Relaxed structures: Sc3Te4

In Sc3Te4, one Sc atom in 12 (site 1 of 2) was replaced by V, Zr or La. All runs used one cell of 28 atoms, in which the atoms and the lattice relaxed.

Sc3Te4 (Cmmm), relaxed in r2SCAN:
{"group": "Cmmm", "cell": {"a": 8.368, "b": 11.562, "c": 4.132}, "sites": [["Sc", "2a", 0, 0, 0], ["Sc", "4f", 0.25, 0.25, 0.5], ["Te", "4h", 0.249, 0, 0.5], ["Te", "4i", 0, 0.2558, 0]]}

Sc3Te4 (Cmmm), relaxed in PBEsol:
{"group": "Cmmm", "cell": {"a": 8.227, "b": 11.376, "c": 4.058}, "sites": [["Sc", "2a", 0, 0, 0], ["Sc", "4f", 0.25, 0.25, 0.5], ["Te", "4h", 0.2463, 0.5, 0.5], ["Te", "4i", 0, 0.2585, 0]]}

Sc3Te4 (Cmmm), relaxed in HSE06:
{"group": "Cmmm", "cell": {"a": 8.333, "b": 11.507, "c": 4.11}, "sites": [["Sc", "2a", 0, 0, 0], ["Sc", "4f", 0.25, 0.25, 0.5], ["Te", "4h", 0.2498, 0, 0.5], ["Te", "4i", 0, 0.2564, 0]]}

V substituting for Sc (site 1 of 2) in Sc3Te4 (Cmmm), 1 in 12, spin-polarized, relaxed in r2SCAN:
{"group": "Immm", "cell": {"a": 8.371, "b": 11.527, "c": 16.504}, "sites": [["Sc", "2c", 0, 0, 0.5], ["Sc", "4i", 0, 0, 0.2486], ["Sc", "16o", 0.2489, 0.2487, 0.1244], ["Te", "4g", 0, 0.2496, 0], ["Te", "4h", 0, 0.2564, 0.5], ["Te", "8l", 0, 0.2564, 0.2503], ["Te", "8m", 0.244, 0, 0.1224], ["Te", "8m", 0.2485, 0, 0.3749], ["V", "2a", 0, 0, 0]]}

V substituting for Sc (site 1 of 2) in Sc3Te4 (Cmmm), 1 in 12, spin-polarized, relaxed in PBEsol:
{"group": "Immm", "cell": {"a": 8.235, "b": 11.344, "c": 16.164}, "sites": [["Sc", "2c", 0, 0, 0.5], ["Sc", "4i", 0, 0, 0.2483], ["Sc", "16o", 0.2494, 0.2493, 0.1246], ["Te", "4g", 0, 0.249, 0], ["Te", "4h", 0, 0.2591, 0.5], ["Te", "8l", 0, 0.2593, 0.2502], ["Te", "8m", 0.2464, 0.5, 0.1253], ["Te", "8m", 0.2466, 0, 0.1204], ["V", "2a", 0, 0, 0]]}

V substituting for Sc (site 1 of 2) in Sc3Te4 (Cmmm), 1 in 12, spin-polarized, relaxed in HSE06:
{"group": "Immm", "cell": {"a": 8.338, "b": 11.477, "c": 16.443}, "sites": [["Sc", "2c", 0, 0, 0.5], ["Sc", "4i", 0, 0, 0.2487], ["Sc", "16o", 0.249, 0.2487, 0.1244], ["Te", "4g", 0, 0.2511, 0], ["Te", "4h", 0, 0.2571, 0.5], ["Te", "8l", 0, 0.257, 0.2503], ["Te", "8m", 0.2451, 0, 0.123], ["Te", "8m", 0.2491, 0, 0.3749], ["V", "2a", 0, 0, 0]]}

Zr substituting for Sc (site 1 of 2) in Sc3Te4 (Cmmm), 1 in 12, relaxed in r2SCAN:
{"group": "Immm", "cell": {"a": 8.358, "b": 11.561, "c": 16.506}, "sites": [["Sc", "2c", 0, 0, 0.5], ["Sc", "4i", 0, 0, 0.2511], ["Sc", "16o", 0.2457, 0.248, 0.1238], ["Te", "4g", 0, 0.259, 0], ["Te", "4h", 0, 0.2555, 0.5], ["Te", "8l", 0, 0.2551, 0.2506], ["Te", "8m", 0.2485, 0.5, 0.3743], ["Te", "8m", 0.2485, 0, 0.375], ["Zr", "2a", 0, 0, 0]]}

Zr substituting for Sc (site 1 of 2) in Sc3Te4 (Cmmm), 1 in 12, relaxed in PBEsol:
{"group": "Immm", "cell": {"a": 8.22, "b": 11.371, "c": 16.199}, "sites": [["Sc", "2c", 0, 0, 0.5], ["Sc", "4i", 0, 0, 0.2504], ["Sc", "16o", 0.2465, 0.2484, 0.1241], ["Te", "4g", 0, 0.2616, 0], ["Te", "4h", 0, 0.2583, 0.5], ["Te", "8l", 0, 0.258, 0.2506], ["Te", "8m", 0.2434, 0.5, 0.3745], ["Te", "8m", 0.2467, 0.5, 0.1253], ["Zr", "2a", 0, 0, 0]]}

Zr substituting for Sc (site 1 of 2) in Sc3Te4 (Cmmm), 1 in 12, relaxed in HSE06:
{"group": "Immm", "cell": {"a": 8.325, "b": 11.494, "c": 16.418}, "sites": [["Sc", "2c", 0, 0, 0.5], ["Sc", "4i", 0, 0, 0.2508], ["Sc", "16o", 0.2431, 0.2463, 0.1231], ["Te", "4g", 0, 0.2615, 0], ["Te", "4h", 0, 0.2562, 0.5], ["Te", "8l", 0, 0.2557, 0.251], ["Te", "8m", 0.2468, 0.5, 0.3741], ["Te", "8m", 0.2484, 0, 0.3748], ["Zr", "2a", 0, 0, 0]]}

La substituting for Sc (site 1 of 2) in Sc3Te4 (Cmmm), 1 in 12, relaxed in r2SCAN:
{"group": "Immm", "cell": {"a": 8.383, "b": 11.622, "c": 16.726}, "sites": [["La", "2a", 0, 0, 0], ["Sc", "2c", 0, 0, 0.5], ["Sc", "4i", 0, 0, 0.2519], ["Sc", "16o", 0.2499, 0.25, 0.3748], ["Te", "4g", 0, 0.2736, 0], ["Te", "4h", 0, 0.2552, 0.5], ["Te", "8l", 0, 0.2535, 0.2496], ["Te", "8m", 0.2373, 0.5, 0.3646], ["Te", "8m", 0.2463, 0, 0.3755]]}

La substituting for Sc (site 1 of 2) in Sc3Te4 (Cmmm), 1 in 12, relaxed in PBEsol:
{"group": "Immm", "cell": {"a": 8.237, "b": 11.431, "c": 16.414}, "sites": [["La", "2a", 0, 0, 0], ["Sc", "2c", 0, 0, 0.5], ["Sc", "4i", 0, 0, 0.2518], ["Sc", "16o", 0.25, 0.2502, 0.3749], ["Te", "4g", 0, 0.2765, 0], ["Te", "4h", 0, 0.2579, 0.5], ["Te", "8l", 0, 0.2562, 0.2497], ["Te", "8m", 0.2321, 0.5, 0.3644], ["Te", "8m", 0.2488, 0.5, 0.1246]]}

La substituting for Sc (site 1 of 2) in Sc3Te4 (Cmmm), 1 in 12, relaxed in HSE06:
{"group": "Immm", "cell": {"a": 8.345, "b": 11.555, "c": 16.633}, "sites": [["La", "2a", 0, 0, 0], ["Sc", "2c", 0, 0, 0.5], ["Sc", "4i", 0, 0, 0.2516], ["Sc", "16o", 0.2487, 0.2493, 0.1249], ["Te", "4g", 0, 0.2753, 0], ["Te", "4h", 0, 0.2559, 0.5], ["Te", "8l", 0, 0.2542, 0.2498], ["Te", "8m", 0.2355, 0.5, 0.3643], ["Te", "8m", 0.2469, 0, 0.3755]]}
